Crystal record: BaSr2Y3Ag3In3 (Imm2)

This crystal was built from SrYAgIn (F-43m) by replacing 33.3% of the Sr by Ba in an ordered pattern.

Method
Our DFT code relaxed the cell in PBEsol, with our DFT code's soft PAW datasets, plane waves to 420 eV, Gaussian smearing of 0.1 eV. That geometry also served for the hybrid HSE06 (our DFT code) and r2SCAN (VASP). A copy was also relaxed with the machine-learned potential PET-OMAD-S.

Computing times, on virtual CPUs of a shared AMD EPYC server
Method | k-points | One run
PBEsol (our DFT code) | 9×9×9 | 3.3 min on 2 CPUs
r2SCAN (VASP) | 9×9×9 | not given
HSE06 (our DFT code) | 9×9×9 | 2.6 min on 16 CPUs
HSE12 (our DFT code) | 9×9×9 | 2.9 min on 16 CPUs
PET-OMAD-S | n/a | under 1 s on 1 CPU
One run is the wall time to compute the 12-atom cell from scratch, at fixed geometry with those k-points, plus any analysis of its bands, orbitals and charges, which differs between methods.

HSE06 tends to make a metal's bands too wide and its moments too large, so a GGA is often nearer to measurement. The density of states is a broadened average over interpolated bands, and can be 20% or more from the value at the Fermi level itself.

Structure
data_BaSr2Y3Ag3In3
_symmetry_space_group_name_H-M 'Imm2'
_symmetry_Int_Tables_number 44
_cell_length_a 5.396
_cell_length_b 16.146
_cell_length_c 7.6
_cell_angle_alpha 90
_cell_angle_beta 90
_cell_angle_gamma 90
loop_
_atom_site_label
_atom_site_fract_x
_atom_site_fract_y
_atom_site_fract_z
Ba1 0 0 0.9994
Sr1 0 0.3306 0.0004
Y1 0 0.3365 0.5023
Y2 0 0 0.4966
Ag1 0.5 0 0.275
Ag2 0 0.1709 0.7355
In1 0 0.1702 0.259
In2 0 0.5 0.2346

Stability
At 0 K, PET-OMAD-S finds a vibration that is very soft or unstable. Its PBEsol energy of mixing from SrYAgIn and BaYAgIn in the F-43m structure is +3 meV/atom.

Properties
Property | Method and value
Formation energy (eV/atom) | PBEsol gives −0.296, PET-OMAD-S gives −0.280
Volume per atom (Å³) | PBEsol gives 27.59, PET-OMAD-S gives 27.66
Bulk modulus (GPa) | PET-OMAD-S gives 43
Density of states within 0.4 eV of E_F (states/eV per atom) | PBEsol gives 0.68, HSE06 gives 0.53, r2SCAN gives 0.60

It has no band gap in PBEsol, and the states at the Fermi level are mainly In p and Y d. It has none in HSE06 or HSE12 either. r2SCAN-L in the program VASP has no result, as it failed a test of convergence.